Relaxed structures: CdMg2ZnTe4

The amount of In in CdMg2ZnTe4 was varied, by putting it in place of one Mg atom (site 2 of 2) in cells of 32 and 16 atoms. In each cell the atoms and the lattice relaxed.

CdMg2ZnTe4 (Cm), relaxed in r2SCAN (VASP):
{"group": "Cm", "cell": {"a": 16.778, "b": 4.516, "c": 7.828, "beta": 117.81}, "sites": [["Cd", "2a", 0.0019, 0.5, 0.836], ["Mg", "2a", 0.2501, 0.5, 0.4172], ["Mg", "2a", 0.4961, 0.5, 0.3293], ["Te", "2a", 0.063, 0.5, 0.237], ["Te", "2a", 0.0705, 0, 0.7311], ["Te", "2a", 0.307, 0.5, 0.1304], ["Te", "2a", 0.3107, 0, 0.6534], ["Zn", "2a", 0.2507, 0, 0.9156]]}

In substituting for Mg (site 2 of 2) in CdMg2ZnTe4 (Cm), 12.5% In, spin-polarized, relaxed in r2SCAN (VASP):
32
Lattice="0 -9.0443 0 3.6923 4.5222 -7.0107 13.1365 -4.5222 6.8703" pbc="T T T"
Te 5.619 -2.211 -4.691
Te 5.619 2.211 -4.691
Mg 5.761 0 -2.982
In 5.574 -4.522 -2.891
Mg 9.718 -6.799 -2.385
Mg 9.718 -2.246 -2.385
Mg 1.205 -4.522 -2.28
Mg 1.283 0 -2.317
Te 8.297 -4.522 -1.719
Te 8.237 0 -1.72
Te 12.169 -6.794 -1.011
Te 12.169 -2.25 -1.011
Te 3.759 0 -0.968
Te 3.544 -4.522 -0.733
Zn 12.343 -9.044 0.505
Zn 12.298 -4.522 0.473
Zn 3.923 -6.826 0.576
Zn 3.923 -2.219 0.576
Cd 16.178 -6.775 0.984
Cd 7.779 -4.522 1.045
Cd 16.178 -2.27 0.984
Cd 7.808 -9.044 1.069
Te 14.687 -9.044 1.802
Te 6.27 -6.789 1.831
Te 14.65 -4.522 1.76
Te 6.27 -2.255 1.831
Te 10.355 -9.044 2.321
Te 10.328 -4.522 2.303
Mg 10.445 -11.315 3.96
Mg 10.445 -6.773 3.96
Te 12.923 -11.332 5.214
Te 12.923 -6.757 5.214

In substituting for Mg (site 2 of 2) in CdMg2ZnTe4 (Cm), 12.5% In, spin-polarized, relaxed in PBEsol (VASP):
32
Lattice="0 -8.9884 0 3.6624 4.4942 -6.9715 13.0358 -4.4942 6.835" pbc="T T T"
Te 5.574 -2.199 -4.672
Te 5.574 2.199 -4.672
Mg 5.701 0 -2.957
In 5.493 -4.494 -2.897
Mg 9.639 -6.749 -2.362
Mg 9.639 -2.239 -2.362
Mg 1.208 -4.494 -2.274
Mg 1.279 0 -2.303
Te 8.177 -4.494 -1.716
Te 8.166 0 -1.696
Te 12.076 -6.748 -0.985
Te 12.076 -2.241 -0.985
Te 3.732 0 -0.935
Te 3.539 -4.494 -0.715
Zn 12.251 -8.988 0.496
Zn 12.219 -4.494 0.477
Zn 3.909 -6.79 0.583
Zn 3.909 -2.199 0.583
Cd 16.054 -6.735 0.977
Cd 7.716 -4.494 1.037
Cd 16.054 -2.254 0.977
Cd 7.754 -8.988 1.068
Te 14.553 -4.494 1.748
Te 14.582 -8.988 1.78
Te 6.236 -6.749 1.824
Te 6.236 -2.239 1.824
Te 10.28 -8.988 2.294
Te 10.246 -4.494 2.268
Mg 10.348 -11.247 3.933
Mg 10.348 -6.73 3.933
Te 12.818 -11.26 5.192
Te 12.818 -6.717 5.192

In substituting for Mg (site 2 of 2) in CdMg2ZnTe4 (Cm), 25% In, relaxed in r2SCAN (VASP) (doubtful):
16
Lattice="8.42 -2.2799 -0.1427 4.6739 2.3115 6.9826 0.0125 -9.0715 -0.0654" pbc="T T T"
Zn 3.923 -6.81 0.518
Zn 3.972 -2.209 0.53
Cd 7.766 -4.541 0.938
Cd 7.801 -9.052 0.951
Te 6.273 -6.803 1.775
Te 6.303 -2.262 1.829
Te 1.947 -2.383 2.239
Te 1.941 -6.755 2.312
Mg 10.456 -6.817 3.883
In 10.231 -2.369 3.92
Mg 5.997 -6.754 4.578
Mg 5.928 -2.22 4.632
Te 4.509 -4.512 5.286
Te 4.504 0.062 5.288
Te 8.472 -6.727 5.933
Te 8.281 -2.181 6.163

In substituting for Mg (site 2 of 2) in CdMg2ZnTe4 (Cm), 25% In, relaxed in PBEsol (VASP):
16
Lattice="8.3331 -2.2624 -0.1458 4.6237 2.2987 6.9395 0.0088 -9.0152 -0.0645" pbc="T T T"
Zn 3.894 -6.76 0.521
Zn 3.969 -2.171 0.535
Cd 7.733 -8.991 0.938
Cd 7.694 -4.521 0.907
Te 6.227 -6.762 1.761
Te 6.276 -2.25 1.817
Te 1.935 -2.371 2.205
Te 1.929 -6.723 2.299
Mg 10.327 -6.77 3.857
In 10.048 -2.365 3.869
Mg 5.922 -6.726 4.554
Mg 5.864 -2.194 4.605
Te 4.393 0.059 5.232
Te 4.458 -4.481 5.26
Te 8.38 -6.673 5.92
Te 8.197 -2.15 6.156
